Orthorhombic SnPb2SSeTe from first principles

This crystal was built from Pb3SSeTe (I4mm; itself made from PbS by substitution) by replacing 33.3% of the Pb by Sn in an ordered pattern.

We optimised the atoms and lattice with plane-wave HSE06, keeping the symmetry. We then ran Hartree-Fock on the result. For comparison we relaxed it with r2SCAN and r2SCAN+SOC.

Computing times, on virtual CPUs of a shared AMD EPYC server
Method | k-points | One run
HSE06 | 4×4×4 | 1.9 min on 4 CPUs
r2SCAN | 4×4×4 | 1.7 min on 1 CPU
r2SCAN+SOC | 4×4×4 | 76 s on 4 CPUs
Hartree-Fock | 2×2×2 | 2.6 min on 1 CPU
One run is the wall time to compute the 12-atom cell from scratch, at fixed geometry with those k-points, plus any analysis of its bands, orbitals and charges, which differs between methods.

The formation energy's elemental references include the S8 molecule. Hartree-Fock is exact exchange with no correlation, and so no screening. Hartree-Fock typically makes a semiconductor's gap 5.9 eV too wide.

The crystal is orthorhombic, Amm2 (No. 38), with a = 6.183 Å, b = 6.181 Å, c = 18.826 Å. Its sites are S 2a (0, 0, 0.8344), 2b (1/2, 0, 0.3245); Se 2a (0, 0, 0.4925), 2b (1/2, 0, 0.9935); Te 2b (1/2, 0, 0.6595), 2a (0, 0, 0.1566); Sn 2a (0, 0, 0.9946), 2b (1/2, 0, 0.1821); Pb 2b (1/2, 0, 0.4957), 2a (0, 0, 0.6850), 2b (1/2, 0, 0.8415), 2a (0, 0, 0.3402).

Property | HSE06 | r2SCAN | r2SCAN+SOC | Hartree-Fock
Band gap (eV) | 0.43 | 0.34 | 0.02 | 4.35
Formation energy (eV/atom) | −0.438 | −0.499 | −0.430 | n/a
Volume per atom (Å³) | 29.97 | 30.10 | 30.04 | n/a
Harmonic-mean electron mass (m_e) | n/a | 0.376 | n/a | n/a
Harmonic-mean hole mass (m_e) | n/a | 0.33 | n/a | n/a

In HSE06 the gap is indirect.

The polar vibrations of monochalcogenides of Ge, Sn or Pb are sensitive to the pseudopotential, the basis and, with a narrow gap or none, the k-mesh. Under one functional, two programs can differ on them by tens of cm⁻¹, and even on whether the cell is stable, so a difference between methods needn't come from the functional. At 0 K, PBEsol in a DFT program finds it unstable, with imaginary vibration at the zone centre (down to 35i cm⁻¹).